Relaxed structures: CoNiSi

In CoNiSi, a fraction x of the Co atoms was replaced by Ru. Every composition used one cell of 12 atoms with 4 of these sites, and the atoms and the lattice relaxed.

CoNiSi (Pnma), relaxed in r2SCAN (our DFT code):
{"group": "Pnma", "cell": {"a": 4.924, "b": 3.648, "c": 6.991}, "sites": [["Co", "4c", 0.0405, 0.25, 0.7906], ["Ni", "4c", 0.1682, 0.25, 0.4369], ["Si", "4c", 0.2048, 0.25, 0.1111]]}

CoNiSi (Pnma), relaxed in HSE06 (our DFT code):
{"group": "Pnma", "cell": {"a": 4.952, "b": 3.61, "c": 6.958}, "sites": [["Co", "4c", 0.0404, 0.25, 0.7948], ["Ni", "4c", 0.1648, 0.25, 0.4363], ["Si", "4c", 0.2073, 0.25, 0.112]]}

CoNiSi (Pnma), relaxed in vdW-DF-C09 (SIESTA):
{"group": "Pnma", "cell": {"a": 4.928, "b": 3.67, "c": 7.009}, "sites": [["Co", "4c", 0.0411, 0.25, 0.7888], ["Ni", "4c", 0.1677, 0.25, 0.4362], ["Si", "4c", 0.2023, 0.25, 0.1093]]}

Co3RuNi4Si4 (Pm), spin-polarized, relaxed in PBEsol (our DFT code):
{"group": "Pm", "cell": {"a": 5.076, "b": 3.669, "c": 6.991, "beta": 90.46}, "sites": [["Co", "1a", 0.4643, 0, 0.7057], ["Co", "1a", 0.9642, 0, 0.7939], ["Co", "1b", 0.0369, 0.5, 0.2033], ["Ni", "1a", 0.3289, 0, 0.0591], ["Ni", "1a", 0.8393, 0, 0.4403], ["Ni", "1b", 0.1632, 0.5, 0.5667], ["Ni", "1b", 0.6695, 0.5, 0.9345], ["Ru", "1b", 0.5354, 0.5, 0.2938], ["Si", "1a", 0.2716, 0, 0.389], ["Si", "1a", 0.7909, 0, 0.1092], ["Si", "1b", 0.2162, 0.5, 0.8874], ["Si", "1b", 0.7196, 0.5, 0.6171]]}

CoRuNi2Si2 (Pmn21), spin-polarized, relaxed in PBEsol (our DFT code):
{"group": "Pmn2_1", "cell": {"a": 3.676, "b": 5.242, "c": 6.987}, "sites": [["Co", "2a", 0, 0.2849, 0.6965], ["Ni", "2a", 0, 0.4101, 0.0621], ["Ni", "2a", 0, 0.9087, 0.4385], ["Ru", "2a", 0, 0.7828, 0.8004], ["Si", "2a", 0, 0.488, 0.3849], ["Si", "2a", 0, 0.9741, 0.1176]]}

CoRuNi2Si2 (Pmn21), spin-polarized, relaxed in HSE06 (our DFT code):
{"group": "Pmn2_1", "cell": {"a": 3.629, "b": 5.567, "c": 6.901}, "sites": [["Co", "2a", 0, 0.2738, 0.6796], ["Ni", "2a", 0, 0.4047, 0.0565], ["Ni", "2a", 0, 0.8877, 0.4406], ["Ru", "2a", 0, 0.7938, 0.8206], ["Si", "2a", 0, 0.0082, 0.1268], ["Si", "2a", 0, 0.489, 0.3759]]}

CoRuNi2Si2 (Pmn21), spin-polarized, relaxed in vdW-DF-C09 (SIESTA) (doubtful):
{"group": "Pmn2_1", "cell": {"a": 3.724, "b": 5.198, "c": 7.026}, "sites": [["Co", "2a", 0, 0.284, 0.7005], ["Ni", "2a", 0, 0.4132, 0.0634], ["Ni", "2a", 0, 0.9132, 0.4371], ["Ru", "2a", 0, 0.7817, 0.7956], ["Si", "2a", 0, 0.4844, 0.389], ["Si", "2a", 0, 0.9683, 0.1144]]}

CoRu3Ni4Si4 (Pm), relaxed in PBEsol (our DFT code):
{"group": "Pm", "cell": {"a": 5.383, "b": 3.692, "c": 6.946, "beta": 90.25}, "sites": [["Co", "1a", 0.9689, 0, 0.8085], ["Ni", "1a", 0.3425, 0, 0.0579], ["Ni", "1a", 0.8465, 0, 0.4407], ["Ni", "1b", 0.1545, 0.5, 0.5645], ["Ni", "1b", 0.657, 0.5, 0.9363], ["Ru", "1a", 0.4718, 0, 0.6933], ["Ru", "1b", 0.0299, 0.5, 0.1939], ["Ru", "1b", 0.5302, 0.5, 0.3082], ["Si", "1a", 0.2582, 0, 0.382], ["Si", "1a", 0.7602, 0, 0.113], ["Si", "1b", 0.2324, 0.5, 0.8812], ["Si", "1b", 0.7479, 0.5, 0.6207]]}

RuNiSi (Pnma), relaxed in PBEsol (our DFT code):
{"group": "Pnma", "cell": {"a": 5.458, "b": 3.712, "c": 6.962}, "sites": [["Ni", "4c", 0.1545, 0.25, 0.4377], ["Ru", "4c", 0.0272, 0.25, 0.8094], ["Si", "4c", 0.2459, 0.25, 0.118]]}

RuNiSi (Pnma), relaxed in HSE06 (our DFT code):
{"group": "Pnma", "cell": {"a": 5.448, "b": 3.69, "c": 6.975}, "sites": [["Ni", "4c", 0.1554, 0.25, 0.4369], ["Ru", "4c", 0.0249, 0.25, 0.8108], ["Si", "4c", 0.2479, 0.25, 0.1184]]}

RuNiSi (Pnma), relaxed in vdW-DF-C09 (SIESTA):
{"group": "Pnma", "cell": {"a": 5.477, "b": 3.742, "c": 6.99}, "sites": [["Ni", "4c", 0.1551, 0.25, 0.4375], ["Ru", "4c", 0.0271, 0.25, 0.8088], ["Si", "4c", 0.2459, 0.25, 0.1171]]}
